Relaxed structures: PtAgSn6

In PtAgSn6, every Ag atom was replaced by Cu, Au or Bi. Each began in the structure of PtAgSn6, and the atoms and the lattice relaxed within its symmetry.

PtAgSn6 (R-3), relaxed in PBEsol (our DFT code):
{"group": "R-3", "cell": {"a": 6.575, "c": 15.713}, "sites": [["Ag", "3b", 0, 0, 0.5], ["Pt", "3a", 0, 0, 0], ["Sn", "18f", 0.0163, 0.731, 0.7494]]}

PtAgSn6 (R-3), relaxed in vdW-DF3-opt2 (Quantum ESPRESSO):
{"group": "R-3", "cell": {"a": 6.666, "c": 15.872}, "sites": [["Ag", "3b", 0, 0, 0.5], ["Pt", "3a", 0, 0, 0], ["Sn", "18f", 0.0177, 0.7322, 0.7494]]}

PtCuSn6 (R-3), relaxed in r2SCAN (our DFT code):
{"group": "R-3", "cell": {"a": 6.398, "c": 16.235}, "sites": [["Cu", "3b", 0, 0, 0.5], ["Pt", "3a", 0, 0, 0], ["Sn", "18f", 0.0011, 0.288, 0.2488]]}

PtCuSn6 (R-3), relaxed in HSE06 (our DFT code):
{"group": "R-3", "cell": {"a": 6.443, "c": 15.974}, "sites": [["Cu", "3b", 0, 0, 0.5], ["Pt", "3a", 0, 0, 0], ["Sn", "18f", 0.0018, 0.2867, 0.7512]]}

PtAuSn6 (R-3), relaxed in r2SCAN (our DFT code):
{"group": "R-3", "cell": {"a": 6.579, "c": 16.022}, "sites": [["Au", "3b", 0, 0, 0.5], ["Pt", "3a", 0, 0, 0], ["Sn", "18f", 0.0166, 0.729, 0.7501]]}

PtAuSn6 (R-3), relaxed in HSE06 (our DFT code):
{"group": "R-3", "cell": {"a": 6.632, "c": 15.639}, "sites": [["Au", "3b", 0, 0, 0.5], ["Pt", "3a", 0, 0, 0], ["Sn", "18f", 0.0184, 0.7307, 0.7501]]}

PtBiSn6 (R-3), relaxed in vdW-DF3-opt2 (Quantum ESPRESSO):
{"group": "R-3", "cell": {"a": 6.99, "c": 15.712}, "sites": [["Bi", "3b", 0, 0, 0.5], ["Pt", "3a", 0, 0, 0], ["Sn", "18f", 0.0458, 0.7597, 0.7463]]}

PtBiSn6 (R-3), relaxed in HSE06 (our DFT code):
{"group": "R-3", "cell": {"a": 6.914, "c": 15.744}, "sites": [["Bi", "3b", 0, 0, 0.5], ["Pt", "3a", 0, 0, 0], ["Sn", "18f", 0.0462, 0.6188, 0.4132]]}

PtCuSn6 (R-3), held on the lattice of PtAgSn6, relaxed in PBEsol (our DFT code):
{"group": "R-3", "cell": {"a": 6.575, "c": 15.713}, "sites": [["Cu", "3b", 0, 0, 0.5], ["Pt", "3a", 0, 0, 0], ["Sn", "18f", 0.0001, 0.7116, 0.7509]]}

PtCuSn6 (R-3), held on the lattice of PtAgSn6, relaxed in r2SCAN (our DFT code):
{"group": "R-3", "cell": {"a": 6.623, "c": 15.922}, "sites": [["Cu", "3b", 0, 0, 0.5], ["Pt", "3a", 0, 0, 0], ["Sn", "18f", 0.003, 0.7135, 0.751]]}

PtCuSn6 (R-3), held on the lattice of PtAgSn6, relaxed in HSE06 (our DFT code):
{"group": "R-3", "cell": {"a": 6.663, "c": 15.665}, "sites": [["Cu", "3b", 0, 0, 0.5], ["Pt", "3a", 0, 0, 0], ["Sn", "18f", 0.008, 0.7185, 0.751]]}
